Relaxed structures: Si4CGe3

A uniaxial stress strained Si4CGe3 along [010]. Positive strain is tensile. Indices refer to the conventional cell of the ordered crystal (Amm2). The atoms and the rest of the lattice relaxed, so that the only stress is the imposed one.

Si4CGe3 (Amm2), relaxed in PBEsol (Quantum ESPRESSO):
{"group": "Amm2", "cell": {"a": 3.682, "b": 7.516, "c": 10.566}, "sites": [["C", "2b", 0.5, 0, 0.1277], ["Ge", "2a", 0, 0, 0.7533], ["Ge", "4e", 0.5, 0.2263, 0.0118], ["Si", "2a", 0, 0, 0.227], ["Si", "2b", 0.5, 0, 0.6227], ["Si", "4d", 0, 0.2439, 0.3729]]}

Si4CGe3 (Amm2), -1% uniaxial strain along [010], relaxed in PBEsol (Quantum ESPRESSO):
{"group": "Amm2", "cell": {"a": 3.687, "b": 7.443, "c": 10.605}, "sites": [["C", "2b", 0.5, 0, 0.1275], ["Ge", "2a", 0, 0, 0.753], ["Ge", "4e", 0.5, 0.2265, 0.0114], ["Si", "2a", 0, 0, 0.2265], ["Si", "2b", 0.5, 0, 0.6236], ["Si", "4d", 0, 0.2432, 0.3733]]}

Si4CGe3 (Amm2), -0.5% uniaxial strain along [010], relaxed in PBEsol (Quantum ESPRESSO):
{"group": "Amm2", "cell": {"a": 3.685, "b": 7.48, "c": 10.585}, "sites": [["C", "2b", 0.5, 0, 0.1276], ["Ge", "2a", 0, 0, 0.7532], ["Ge", "4e", 0.5, 0.2264, 0.0116], ["Si", "2a", 0, 0, 0.2268], ["Si", "2b", 0.5, 0, 0.6231], ["Si", "4d", 0, 0.2436, 0.3731]]}

Si4CGe3 (Amm2), +0.5% uniaxial strain along [010], relaxed in PBEsol (Quantum ESPRESSO):
{"group": "Amm2", "cell": {"a": 3.679, "b": 7.555, "c": 10.544}, "sites": [["C", "2b", 0.5, 0, 0.1278], ["Ge", "2a", 0, 0, 0.7534], ["Ge", "4e", 0.5, 0.2262, 0.0121], ["Si", "2a", 0, 0, 0.2272], ["Si", "2b", 0.5, 0, 0.6222], ["Si", "4d", 0, 0.2442, 0.3726]]}

Si4CGe3 (Amm2), +1% uniaxial strain along [010], relaxed in PBEsol (Quantum ESPRESSO):
{"group": "Amm2", "cell": {"a": 3.677, "b": 7.593, "c": 10.522}, "sites": [["C", "2b", 0.5, 0, 0.1279], ["Ge", "2a", 0, 0, 0.7535], ["Ge", "4e", 0.5, 0.2261, 0.0123], ["Si", "2a", 0, 0, 0.2274], ["Si", "2b", 0.5, 0, 0.6218], ["Si", "4d", 0, 0.2444, 0.3724]]}

Si4CGe3 (Amm2), +1% uniaxial strain along [010], other dimensions held, relaxed in PBEsol (Quantum ESPRESSO):
{"group": "Amm2", "cell": {"a": 3.684, "b": 7.593, "c": 10.563}, "sites": [["C", "2b", 0.5, 0, 0.1278], ["Ge", "2a", 0, 0, 0.7533], ["Ge", "4e", 0.5, 0.2261, 0.0122], ["Si", "2a", 0, 0, 0.2276], ["Si", "2b", 0.5, 0, 0.622], ["Si", "4d", 0, 0.2447, 0.3725]]}
